Relaxed structures: NbVN2

The V and Nb atoms of NbVN2 were arranged in different patterns on the sites that they share. All patterns used one cell of 16 atoms with 8 of these sites, and the atoms and the lattice relaxed.

NbVN2 (Imm2), relaxed in r2SCAN (VASP):
{"group": "Imm2", "cell": {"a": 2.865, "b": 5.526, "c": 4.936}, "sites": [["N", "4d", 0, 0.2543, 0.3323], ["Nb", "2b", 0, 0.5, 0.6657], ["V", "2a", 0, 0, 0.6698]]}

NbVN2 (Imm2), relaxed in vdW-DF (SIESTA):
{"group": "Imm2", "cell": {"a": 2.907, "b": 5.607, "c": 5.014}, "sites": [["N", "4d", 0, 0.2538, 0.3324], ["Nb", "2b", 0, 0.5, 0.6659], ["V", "2a", 0, 0, 0.6693]]}

NbVN2 (Fdd2), relaxed in PBEsol (VASP):
{"group": "Fdd2", "cell": {"a": 5.666, "b": 10.989, "c": 9.839}, "sites": [["N", "8a", 0, 0, 0.4533], ["N", "8a", 0, 0, 0.9582], ["N", "16b", 0.0068, 0.2468, 0.457], ["Nb", "16b", 0.001, 0.127, 0.7899], ["V", "16b", 0.0006, 0.377, 0.7904]]}

NbVN2 (Fdd2), relaxed in vdW-DF (SIESTA):
{"group": "Fdd2", "cell": {"a": 5.792, "b": 11.223, "c": 10.054}, "sites": [["N", "8a", 0, 0, 0.4539], ["N", "8a", 0, 0, 0.9578], ["N", "16b", 0.0055, 0.2471, 0.4569], ["Nb", "16b", 0.001, 0.1271, 0.7898], ["V", "16b", 0.001, 0.3772, 0.7904]]}

NbVN2 (Pmm2), relaxed in vdW-DF (SIESTA):
{"group": "Pmm2", "cell": {"a": 2.81, "b": 2.902, "c": 4.998}, "sites": [["N", "1c", 0.5, 0, 0.3427], ["N", "1d", 0.5, 0.5, 0.8224], ["Nb", "1b", 0, 0.5, 0.164], ["V", "1a", 0, 0, 0.6662]]}

NbVN2 (P-6m2), relaxed in vdW-DF (SIESTA):
{"group": "P-6m2", "cell": {"a": 2.899, "c": 5.599}, "sites": [["N", "2g", 0, 0, 0.2355], ["Nb", "1d", "1/3", "2/3", 0.5], ["V", "1c", "1/3", "2/3", 0]]}
